Relaxed structures: In2GaAl2P5

Films of In2GaAl2P5 with (010) faces were cut to different thicknesses. Each has the bulk's composition, and bare surfaces. Indices refer to the conventional cell of the ordered crystal (Cm). The in-plane lattice was held at the bulk's, and all atoms relaxed.

The (010) surface of In2GaAl2P5 (Cm), 4.0 Å film, relaxed in PBE (VASP):
20
Lattice="12.062 0 0 -2.7097 9.4617 0 0 0 15.0075" pbc="T T F"
P 5.302 2.4 6.09
P 6.578 6.402 6.168
P 1.005 7.95 6.31
P 10.463 0.607 6.375
P -0.321 4.299 6.569
In 4.915 4.705 7.055
Ga 6.174 8.498 7.129
In 3.607 0.876 7.179
Al 10.186 2.715 7.353
Al -0.47 6.492 7.394
Al 6.916 1.762 7.613
Al 2.8 7.446 7.654
In 8.283 5.607 7.829
Ga 1.498 3.767 7.878
In -2.471 9.436 7.952
P 4.355 9.03 8.439
P 3.077 5.337 8.632
P 8.391 3.219 8.697
P 1.902 1.671 8.839
P 9.978 7.131 8.917

The (010) surface of In2GaAl2P5 (Cm), 6.0 Å film, relaxed in PBE (VASP):
30
Lattice="12.062 0 0 -2.7097 9.4617 0 0 0 17.0149" pbc="T T F"
P 10.543 0.559 6.239
P 6.688 6.376 6.199
P 5.576 2.311 6.319
P -0.085 4.207 6.375
P 1.368 7.833 6.353
In 3.596 0.816 6.789
In 4.873 4.704 6.769
Al 10.196 2.773 6.913
Al -0.427 6.454 6.926
Ga 6.121 8.546 6.876
In 11.798 0.141 8.507
P 1.834 1.609 8.507
Al 6.531 1.911 8.507
P 8.518 3.295 8.507
Ga 1.053 3.886 8.507
P 3.049 5.266 8.507
In 7.817 5.813 8.507
P -2.05 7.156 8.507
Al 2.44 7.573 8.507
P 4.427 9.023 8.507
Al 10.196 2.773 10.102
Al -0.427 6.454 10.089
Ga 6.121 8.546 10.139
In 3.596 0.816 10.226
In 4.873 4.704 10.246
P -0.085 4.207 10.639
P 5.576 2.311 10.696
P 1.368 7.833 10.662
P 10.543 0.559 10.776
P 6.688 6.376 10.816

The (010) surface of In2GaAl2P5 (Cm), 8.0 Å film, relaxed in PBE (VASP):
40
Lattice="12.062 0 0 -2.7097 9.4617 0 0 0 19.0224" pbc="T T F"
P 10.528 0.552 6.212
P 6.679 6.371 6.177
P 5.599 2.317 6.299
P 1.367 7.846 6.337
P -0.089 4.211 6.389
In 3.66 0.816 6.903
In 4.916 4.687 6.878
Al 10.254 2.737 7.024
Al -0.363 6.441 7.047
Ga 6.162 8.522 6.968
In 11.9 0.069 8.337
In 7.924 5.742 8.348
Al 6.631 1.887 8.399
Ga 1.131 3.868 8.416
Al 2.519 7.579 8.398
P 1.874 1.602 8.522
P 3.084 5.267 8.537
P 8.601 3.25 8.602
P -1.986 7.117 8.59
P 4.486 9.005 8.562
P 5.4 2.386 10.433
P 1.215 7.981 10.421
P 10.469 0.536 10.486
P -0.19 4.274 10.46
P 6.55 6.333 10.501
Al 9.905 2.849 10.625
Al -0.755 6.618 10.623
Ga 5.807 8.599 10.607
In 3.248 1.011 10.674
In 4.515 4.8 10.685
Al 7.023 1.71 11.976
Al 2.868 7.468 11.998
Ga 1.486 3.792 12.055
In 8.337 5.547 12.12
In -2.47 9.418 12.145
P 4.588 8.942 12.633
P 8.753 3.116 12.685
P -1.787 7.048 12.723
P 2.002 1.64 12.845
P 3.142 5.283 12.81
